Cubic TaRuFeTl from first principles

This crystal was modelled from TaRuFeAl (F-43m) by replacing Al by Tl.

We optimised the atoms and lattice with plane-wave r2SCAN in our DFT code, keeping the symmetry. We then ran RPA@r2SCAN (VASP) on the result. For comparison we relaxed it with PBEsol (our DFT code).

Computing times, on virtual CPUs of a shared AMD EPYC server
Method | k-points | One run
r2SCAN (our DFT code) | 12×12×12 | 39 s on 1 CPU
r2SCAN (VASP) | 12×12×12 | not given
PBEsol (our DFT code) | 12×12×12 | 24 s on 1 CPU
r2SCAN+rVV10 (VASP) | 12×12×12 | not given
HISS (our DFT code) | 11×11×11 | 43 s on 8 CPUs
HSE06 (our DFT code) | 11×11×11 | 40 s on 8 CPUs
RPA@r2SCAN (VASP) | n/a | not given
One run is the wall time to compute the 4-atom cell from scratch, at fixed geometry with those k-points, plus any analysis of its bands, orbitals and charges, which differs between methods. The RPA's time for a cell covers about twenty starts of its program, on the primitive cell and several k-meshes, which count as one run.

The properties listed below are for a state with no moment on Fe. The RPA's numerical error is about 5 meV per atom in a crystal with a clear gap and 15 in one without, or at times three times that, so it doesn't resolve smaller differences. Its formation energies count from magnetic elements whose own energies can be 0.1 to 0.2 eV per atom off. The density of states is a broadened average over interpolated bands, and can be 20% or more from the value at the Fermi level itself.

data_TaRuFeTl
_symmetry_space_group_name_H-M 'F-43m'
_symmetry_Int_Tables_number 216
_cell_length_a 6.272
_cell_length_b 6.272
_cell_length_c 6.272
_cell_angle_alpha 90
_cell_angle_beta 90
_cell_angle_gamma 90
loop_
_atom_site_label
_atom_site_fract_x
_atom_site_fract_y
_atom_site_fract_z
Tl1 0 0 0.5
Fe1 0.25 0.25 0.25
Ru1 0.25 0.25 0.75
Ta1 0 0 0

Property | Method and value
Formation energy (eV/atom) | r2SCAN gives 0.253, PBEsol gives 0.135, RPA@r2SCAN gives 0.117
Volume per atom (Å³) | r2SCAN gives 15.42, PBEsol gives 15.19
Bulk modulus (GPa) | r2SCAN gives 223, PBEsol gives 228
Density of states at E_F (states/eV per atom) | r2SCAN gives 0.27, PBEsol gives 0.30
Shear modulus (GPa) | r2SCAN gives 96, PBEsol gives 88

It has no band gap in r2SCAN, and the states at the Fermi level are mainly Fe d and Ru d. The hybrid HISS in our DFT code disagrees on the shear modulus, giving 123 GPa.

At 0 K, PBEsol finds no imaginary vibration at the zone centre. In r2SCAN it is unstable against its elements.